Crystal record: Mn2OsSn (F-43m)

Mn2OsSn was derived from Mn2FeGe (F-43m) by replacing Ge by Sn, then replacing Fe by Os.

We optimised the atoms and lattice with plane-wave r2SCAN in our DFT code, keeping the symmetry. For comparison we relaxed it with the hybrid HSE06 (our DFT code) and the machine-learned potential PET-OMat-S.

Computing times, on virtual CPUs of a shared AMD EPYC server
Method | k-points | One run
r2SCAN (our DFT code) | 11×11×11 | 51 s on 1 CPU
r2SCAN (VASP) | 11×11×11 | not given
SCAN (VASP) | 11×11×11 | not given
TM (VASP) | 11×11×11 | not given
HSE06 (our DFT code) | 9×9×9 | 41 s on 8 CPUs
PET-OMat-S | n/a | under 1 s on 1 CPU
PBEsol+DMFT (w2dynamics) | 16×16×16 | not given
One run is the wall time to compute the 4-atom cell from scratch, at fixed geometry with those k-points, plus any analysis of its bands, orbitals and charges, which differs between methods. DMFT's k-points and times are for primitive cells, which can have fewer atoms, and one run covers its bands and all the iterations of its loop.

r2SCAN tends to overstate a metal's moments. The formation energy's elemental references include antiferromagnetic fcc Mn. HSE06 tends to make a metal's bands too wide and its moments too large, so a GGA is often nearer to measurement. Bulk Mn2OsSn was computed with parallel spins. At its relaxed geometry under PBEsol, one antiparallel start ends about 30 meV per magnetic atom higher, and no other order was tried. That test may not hold for r2SCAN, which finds much larger moments.

Property | Method and value
Formation energy (eV/atom) | r2SCAN gives 0.031, HSE06 gives 0.047, PET-OMat-S gives 0.165
Spin moment per atom (μB) | r2SCAN gives 2.00, HSE06 gives 2.02
Volume per atom (Å³) | r2SCAN gives 15.83, HSE06 gives 16.10, PET-OMat-S gives 14.95
Bulk modulus (GPa) | HSE06 gives 147, PET-OMat-S gives 59

It has no band gap in r2SCAN, and the states at the Fermi level are mainly Mn d and Os d. It has none in HSE06 either. Dynamical mean-field theory (PBEsol+DMFT in w2dynamics; U = 6 eV and J = 0.76 eV on Mn d) describes the paramagnet at 600 K. Such results depend on U and J. The paramagnet is a bad metal, in which d electrons of Mn scatter too strongly to form quasiparticles, so it has no mass enhancement. It has unscreened d moments of up to 3.6 μB.

At 0 K, r2SCAN finds no imaginary vibration at the zone centre. In r2SCAN it is unstable against its elements.

data_Mn2OsSn
_symmetry_space_group_name_H-M 'F-43m'
_symmetry_Int_Tables_number 216
_cell_length_a 6.327
_cell_length_b 6.327
_cell_length_c 6.327
_cell_angle_alpha 90
_cell_angle_beta 90
_cell_angle_gamma 90
loop_
_atom_site_label
_atom_site_fract_x
_atom_site_fract_y
_atom_site_fract_z
Mn1 0 0 0
Mn2 0.25 0.25 0.25
Os1 0 0 0.5
Sn1 0.25 0.25 0.75